Crystal record: Cu6Ag4ZnCd (Amm2)

This crystal was derived from Au3Ag2Zn (Cmmm) by replacing Au by Cu, then replacing 50% of the Zn by Cd in an ordered pattern.

r2SCAN: meta-GGA DFT (VASP), gave the structure
PBEsol: plane-wave DFT (VASP), relaxed for itself
MACE-MPA-0: machine-learned potential, relaxed for itself

Computing times, on virtual CPUs of a shared Intel Xeon server
Method | k-points | One run
r2SCAN (VASP) | 9×9×5 | not given
r2SCAN (GPAW) | 9×9×5 | 11 min on 8 CPUs
PBEsol (VASP) | 9×9×5 | not given
rMS-RPBEl (VASP) | 9×9×5 | not given
MACE-MPA-0 | n/a | under 1 s on 1 CPU
One run is the wall time to compute the 12-atom cell from scratch, at fixed geometry with those k-points, plus any analysis of its bands, orbitals and charges, which differs between methods.

A machine-learned potential finds that this structure, once disturbed, distorts and gains at least 7 meV per atom. The density of states is a broadened average over interpolated bands, and can be 20% or more from the value at the Fermi level itself.

Method | Formation energy (eV/atom) | Volume per atom (Å³) | Bulk modulus (GPa) | Density of states within 0.4 eV of E_F (states/eV per atom)
r2SCAN | 0.082 | 14.37 | n/a | 0.27
PBEsol | 0.063 | 14.05 | n/a | 0.29
MACE-MPA-0 | 0.071 | 14.97 | 99 | n/a

It has no band gap in r2SCAN.

At 0 K, MACE-MPA-0 finds it unstable, with imaginary vibration in a supercell of 48 atoms (down to 32i cm⁻¹). In r2SCAN it is unstable against its elements.

data_Cu6Ag4ZnCd
_symmetry_space_group_name_H-M 'Amm2'
_symmetry_Int_Tables_number 38
_cell_length_a 7.274
_cell_length_b 3.976
_cell_length_c 11.925
_cell_angle_alpha 90
_cell_angle_beta 90
_cell_angle_gamma 90
loop_
_atom_site_label
_atom_site_fract_x
_atom_site_fract_y
_atom_site_fract_z
Cd1 0.5 0 0.3332
Zn1 0.5 0 0.6629
Ag1 0 0 0.9991
Ag2 0.5 0 0.0033
Ag3 0 0 0.3341
Ag4 0 0 0.6669
Cu1 0.2521 0 0.5056
Cu2 0.2539 0 0.1659
Cu3 0.252 0 0.8287